Computed properties of CoMgAl4O8 (F-43m)

CoMgAl4O8 was derived from CoZnCr4O8 (R3m) by replacing Zn by Mg, then replacing Cr by Al.

How was it computed?
PBEsol: plane-wave DFT (VASP), gave the structure
HSE03: hybrid DFT (VASP), at the PBEsol geometry
PET-OMat-S: machine-learned potential, relaxed for itself

Computing times, on virtual CPUs of a shared Intel Xeon server
Method | k-points | One run
PBEsol (VASP) | 7×7×7 | 2.2 min on 2 CPUs
HSE03 (VASP) | 4×4×4 | 8.4 min on 16 CPUs
PET-OMat-S | n/a | under 1 s on 1 CPU
One run is the wall time to compute the 14-atom cell from scratch, at fixed geometry with those k-points, plus any analysis of its bands, orbitals and charges, which differs between methods.

Bulk CoMgAl4O8 was computed with parallel spins. At its relaxed geometry under PBEsol, one antiparallel start ends within 15 meV per magnetic atom, so the true order is left open.

Where are the atoms?
Cubic, F-43m (No. 216), with a = 8.096 Å
O 16e (0.111, 0.111, 0.111), 16e (0.139, 0.139, 0.639)
Al 16e (0.124, 0.124, 0.876)
Co 4b (0, 0, 1/2)
Mg 4c (1/4, 1/4, 1/4)

Mg has 4 O at 1.94 Å; Al has 6 O at 1.91 to 1.93 Å; Co has 4 O at 1.95 Å.

What is known of its stability?
At 0 K, PET-OMat-S finds no imaginary vibration at the zone centre.

What does the calculation predict?
Band gap (eV): PBEsol gives 0.84, HSE03 gives 4.76
Formation energy (eV/atom): PBEsol gives −2.771
Spin moment per atom (μB): PBEsol gives 0.21, HSE03 gives 0.21
Volume per atom (Å³): PBEsol gives 9.48, PET-OMat-S gives 9.76
Bulk modulus (GPa): PET-OMat-S gives 183
Harmonic-mean electron mass (m_e): PBEsol gives 2.862
Harmonic-mean hole mass (m_e): PBEsol gives 4.00

In PBEsol the valence edge is mainly Co d; the conduction edge is mainly Co d.